Relaxed structures: Sc4Au2AgGa

Films of Sc4Au2AgGa with (11-20) faces were cut to different thicknesses. Each has the bulk's composition, and bare surfaces. Indices refer to the conventional cell of the ordered crystal (R-3m). On the cubic axes of the simpler crystal in which Ga and Ag aren't told apart, (11-20) is of the type {110}. The in-plane lattice was held at the bulk's, and all atoms relaxed.

Sc4Au2AgGa (R-3m), relaxed in PBEsol:
{"group": "R-3m", "cell": {"a": 4.744, "c": 23.249}, "sites": [["Ag", "3a", 0, 0, 0], ["Au", "6c", 0, 0, 0.25], ["Ga", "3b", 0, 0, 0.5], ["Sc", "6c", 0, 0, 0.1259], ["Sc", "6c", 0, 0, 0.3758]]}

The (11-20) surface of Sc4Au2AgGa (R-3m), 4.7 Å film, relaxed in r2SCAN:
16
Lattice="8.2969 0.0017 0 -2.7595 7.8122 0 0 0 15.3719" pbc="T T F"
Ga 4.148 0.001 6.364
Sc 6.88 0.884 6.503
Sc 4.068 2.885 6.487
Sc 1.47 4.929 6.487
Sc -1.342 6.93 6.503
Ag -1.38 3.906 6.606
Au 1.357 1.994 6.782
Au 4.181 5.82 6.782
Au 5.561 1.914 8.59
Au -0.023 5.9 8.59
Ag 0 0 8.766
Sc 2.849 1.023 8.885
Sc 0.038 3.024 8.869
Sc 5.5 4.79 8.869
Sc 2.688 6.791 8.885
Ga 2.769 3.907 9.008

The (11-20) surface of Sc4Au2AgGa (R-3m), 4.7 Å film, relaxed in PBEsol:
16
Lattice="8.2195 -0.0015 0 -2.7368 7.748 0 0 0 15.3719" pbc="T T F"
Ga 4.11 -0.001 6.424
Sc 6.832 0.881 6.486
Sc 4.035 2.871 6.48
Sc 1.447 4.875 6.48
Sc -1.349 6.865 6.486
Ag -1.368 3.874 6.636
Au 1.351 1.977 6.808
Au 4.132 5.77 6.808
Au 5.5 1.896 8.564
Au -0.017 5.851 8.564
Ag 0 0 8.736
Sc 2.816 1.001 8.892
Sc 0.019 2.991 8.886
Ga 2.741 3.873 8.948
Sc 5.463 4.755 8.886
Sc 2.667 6.745 8.892

The (11-20) surface of Sc4Au2AgGa (R-3m), 7.1 Å film, relaxed in r2SCAN:
24
Lattice="8.2969 0.0017 0 -2.7595 7.8122 0 0 0 17.7439" pbc="T T F"
Ga 4.148 0.001 6.179
Sc 6.825 0.916 6.469
Sc 4.104 2.845 6.512
Sc 1.433 4.969 6.512
Sc -1.287 6.898 6.469
Ag -1.38 3.906 6.584
Au 1.356 1.951 6.747
Au 4.181 5.863 6.747
Ag 0 0 8.872
Sc 2.841 0.932 8.872
Au 5.6 2.007 8.872
Sc 0 2.937 8.872
Ga 2.769 3.907 8.872
Sc 5.537 4.877 8.872
Au -0.063 5.807 8.872
Sc 2.696 6.882 8.872
Au 1.356 1.951 10.997
Au 4.181 5.863 10.997
Sc 4.104 2.845 11.232
Ag -1.38 3.906 11.16
Sc 1.433 4.969 11.232
Sc 6.825 0.916 11.275
Sc -1.287 6.898 11.275
Ga 4.148 0.001 11.565

The (11-20) surface of Sc4Au2AgGa (R-3m), 7.1 Å film, relaxed in PBEsol:
24
Lattice="8.2195 -0.0015 0 -2.7368 7.748 0 0 0 17.7439" pbc="T T F"
Ga 4.11 -0.001 6.255
Sc 6.783 0.915 6.474
Sc 4.067 2.841 6.517
Sc 1.415 4.905 6.517
Sc -1.301 6.832 6.474
Ag -1.368 3.874 6.607
Au 1.351 1.931 6.76
Au 4.132 5.816 6.76
Ag 0 0 8.872
Sc 2.807 0.925 8.872
Au 5.521 1.974 8.872
Sc -0.005 2.911 8.872
Ga 2.741 3.873 8.872
Sc 5.488 4.835 8.872
Au -0.039 5.773 8.872
Sc 2.676 6.822 8.872
Au 1.351 1.931 10.984
Au 4.132 5.816 10.984
Ag -1.368 3.874 11.137
Sc 4.067 2.841 11.226
Sc 1.415 4.905 11.226
Sc 6.783 0.915 11.27
Sc -1.301 6.832 11.27
Ga 4.11 -0.001 11.488

The (11-20) surface of Sc4Au2AgGa (R-3m), 9.5 Å film, relaxed in r2SCAN:
32
Lattice="8.2969 0.0017 0 -2.7595 7.8122 0 0 0 20.1158" pbc="T T F"
Ga 4.148 0.001 6.375
Sc 6.878 0.917 6.434
Sc 4.09 2.895 6.427
Sc 1.447 4.919 6.427
Sc -1.341 6.897 6.434
Ag -1.38 3.906 6.606
Au 1.381 1.953 6.744
Au 4.157 5.861 6.744
Au 5.552 1.986 8.695
Au -0.015 5.828 8.695
Ag 0 0 8.754
Ga 2.769 3.907 8.753
Sc 2.805 0.961 8.929
Sc 0.013 2.936 8.888
Sc 5.524 4.878 8.888
Sc 2.732 6.853 8.929
Sc 6.904 0.972 11.228
Sc 4.112 2.947 11.186
Sc 1.426 4.867 11.186
Sc -1.367 6.842 11.228
Ga 4.148 0.001 11.363
Au 1.365 1.922 11.42
Ag -1.38 3.906 11.361
Au 4.172 5.892 11.42
Au 5.537 1.955 13.372
Au 0.001 5.859 13.372
Ag 0 0 13.509
Sc 2.827 1.013 13.689
Sc 0.039 2.99 13.682
Ga 2.769 3.907 13.741
Sc 5.498 4.824 13.682
Sc 2.71 6.801 13.689

The (11-20) surface of Sc4Au2AgGa (R-3m), 9.5 Å film, relaxed in PBEsol:
32
Lattice="8.2195 -0.0015 0 -2.7368 7.748 0 0 0 20.1158" pbc="T T F"
Sc 6.843 0.916 6.43
Sc 4.048 2.903 6.409
Sc 1.435 4.844 6.409
Sc -1.36 6.83 6.43
Ga 4.11 -0.001 6.516
Ag -1.368 3.874 6.637
Au 1.383 1.933 6.775
Au 4.1 5.813 6.775
Au 5.434 1.939 8.614
Au 0.049 5.808 8.614
Ag 0 0 8.723
Ga 2.741 3.873 8.739
Sc -0.01 2.912 8.908
Sc 5.493 4.835 8.908
Sc 2.752 0.949 8.977
Sc 2.731 6.797 8.977
Sc 4.1 2.923 11.139
Sc 1.383 4.823 11.139
Sc 6.861 0.961 11.208
Sc -1.379 6.785 11.208
Ga 4.11 -0.001 11.377
Ag -1.368 3.874 11.393
Au 1.417 1.934 11.502
Au 4.066 5.813 11.502
Au 5.469 1.939 13.341
Au 0.014 5.807 13.341
Ag 0 0 13.479
Ga 2.741 3.873 13.6
Sc 2.804 0.97 13.706
Sc 0.008 2.956 13.686
Sc 5.475 4.79 13.686
Sc 2.679 6.776 13.706

The (11-20) surface of Sc4Au2AgGa (R-3m), 11.9 Å film, relaxed in r2SCAN:
40
Lattice="8.2969 0.0017 0 -2.7595 7.8122 0 0 0 22.4878" pbc="T T F"
Ga 4.148 0.001 6.218
Sc 6.836 0.923 6.456
Sc 4.101 2.86 6.461
Sc 1.436 4.954 6.461
Sc -1.299 6.891 6.456
Ag -1.38 3.906 6.554
Au 1.355 1.963 6.717
Au 4.182 5.851 6.717
Ag 0 0 8.802
Ga 2.769 3.907 8.792
Sc 2.823 0.966 8.854
Au 5.595 1.994 8.875
Sc 0.022 2.942 8.858
Sc 5.515 4.872 8.858
Au -0.058 5.82 8.875
Sc 2.714 6.848 8.854
Ga 4.148 0.001 11.244
Sc 6.888 0.974 11.244
Au 1.337 1.872 11.244
Sc 4.094 2.931 11.244
Ag -1.38 3.906 11.244
Sc 1.443 4.883 11.244
Au 4.2 5.942 11.244
Sc -1.351 6.84 11.244
Sc 2.823 0.966 13.634
Au 5.595 1.994 13.613
Sc 0.022 2.942 13.629
Sc 5.515 4.872 13.629
Au -0.058 5.82 13.613
Sc 2.714 6.848 13.634
Ag 0 0 13.686
Ga 2.769 3.907 13.696
Au 1.355 1.963 15.771
Au 4.182 5.851 15.771
Ag -1.38 3.906 15.933
Sc 6.836 0.923 16.031
Sc 4.101 2.86 16.027
Sc 1.436 4.954 16.027
Sc -1.299 6.891 16.031
Ga 4.148 0.001 16.27

The (11-20) surface of Sc4Au2AgGa (R-3m), 11.9 Å film, relaxed in PBEsol:
40
Lattice="8.2195 -0.0015 0 -2.7368 7.748 0 0 0 22.4878" pbc="T T F"
Ga 4.11 -0.001 6.324
Sc 6.801 0.923 6.478
Sc 4.068 2.861 6.49
Sc 1.415 4.885 6.49
Sc -1.318 6.824 6.478
Ag -1.368 3.874 6.623
Au 1.351 1.944 6.754
Au 4.131 5.802 6.754
Ag 0 0 8.822
Au 5.503 1.957 8.845
Ga 2.741 3.873 8.82
Au -0.02 5.79 8.845
Sc 2.785 0.955 8.88
Sc 0.017 2.913 8.891
Sc 5.466 4.834 8.891
Sc 2.698 6.791 8.88
Ga 4.11 -0.001 11.244
Sc 6.829 0.965 11.244
Au 1.375 1.871 11.244
Sc 4.068 2.905 11.244
Ag -1.368 3.874 11.244
Sc 1.415 4.842 11.244
Au 4.108 5.876 11.244
Sc -1.346 6.782 11.244
Sc 2.785 0.955 13.608
Au 5.503 1.957 13.643
Sc 0.017 2.913 13.597
Sc 5.466 4.834 13.597
Au -0.02 5.79 13.643
Sc 2.698 6.791 13.608
Ag 0 0 13.666
Ga 2.741 3.873 13.668
Au 1.351 1.944 15.733
Au 4.131 5.802 15.733
Ag -1.368 3.874 15.865
Sc 6.801 0.923 16.01
Sc 4.068 2.861 15.998
Sc 1.415 4.885 15.998
Sc -1.318 6.824 16.01
Ga 4.11 -0.001 16.164
